Orthorhombic TaNbWC3 from first principles

The starting structure is that of TaC (Fm-3m), with 1/3 of the Ta replaced by W and 1/3 of the Ta replaced by Nb in one ordered arrangement.

Method
Structure relaxed by PBE in the program GPAW. Relaxed separately: the machine-learned potential PET-MAD-S 1.6.

Computing times, on virtual CPUs of a shared server
Method | k-points | One run
PBE (GPAW) | 12×12×12 | 6.8 min on 2 CPUs
PET-MAD-S 1.6 | n/a | under 1 s on 1 CPU
One run is the wall time to compute the 6-atom cell from scratch, at fixed geometry with those k-points, plus any analysis of its bands, orbitals and charges, which differs between methods.

The density of states is a broadened average over interpolated bands, and can be 20% or more from the value at the Fermi level itself. The formation energy's elemental references include diamond-cubic C.

Structure
The crystal is orthorhombic (Imm2). Its primitive cell in extended XYZ format, in Å:
6
Lattice="-3.1352 0 0 0 4.4386 0 1.5676 -2.2193 -4.7188" pbc="T T T"
C -1.568 0 -4.7
C -1.568 0 -1.568
C 0 2.219 -3.171
Nb -1.568 2.219 -1.551
Ta 0 0 -3.144
W 0 0 -0.022

Stability
At 0 K, PET-MAD-S 1.6 finds it unstable, with imaginary vibration at the zone centre (down to 39i cm⁻¹).

Properties
Property | PBE | PET-MAD-S 1.6
Formation energy (eV/atom) | −0.373 | −0.410
Volume per atom (Å³) | 10.94 | 10.94
Density of states at E_F (states/eV per atom) | 0.40 | n/a

It has no band gap in PBE, and the states at the Fermi level are mainly W d and Nb d.